Relaxed structures: BaPbSn2O6

In BaPbSn2O6, every Sn atom was replaced by Ti, Zr or Hf. Each began in the structure of BaPbSn2O6, and the atoms and the lattice relaxed within its symmetry.

BaPbSn2O6 (Amm2), relaxed in PBE (SIESTA):
{"group": "Amm2", "cell": {"a": 8.385, "b": 5.931, "c": 5.968}, "sites": [["Ba", "2b", 0.5, 0, 0.0006], ["O", "2a", 0, 0, 0.5359], ["O", "2b", 0.5, 0, 0.5034], ["O", "8f", 0.2498, 0.2373, 0.7678], ["Pb", "2a", 0, 0, 0.9489], ["Sn", "4c", 0.2487, 0, 0.4989]]}

BaPbHf2O6 (Amm2), relaxed in r2SCAN (VASP):
{"group": "Amm2", "cell": {"a": 8.284, "b": 5.853, "c": 5.901}, "sites": [["Ba", "2b", 0.5, 0, 0.0024], ["Hf", "4c", 0.2491, 0, 0.5007], ["O", "2a", 0, 0, 0.5338], ["O", "2b", 0.5, 0, 0.5091], ["O", "8f", 0.2502, 0.243, 0.767], ["Pb", "2a", 0, 0, 0.9429]]}

BaPbTi2O6 (Amm2), held on the lattice of BaPbSn2O6, relaxed in PBEsol (VASP):
{"group": "Amm2", "cell": {"a": 8.205, "b": 5.802, "c": 5.839}, "sites": [["Ba", "2b", 0.5, 0, 0.9939], ["O", "2a", 0, 0, 0.534], ["O", "2b", 0.5, 0, 0.5163], ["O", "8f", 0.2502, 0.2454, 0.2812], ["Pb", "2a", 0, 0, 0.9345], ["Ti", "4c", 0.2499, 0, 0.4772]]}
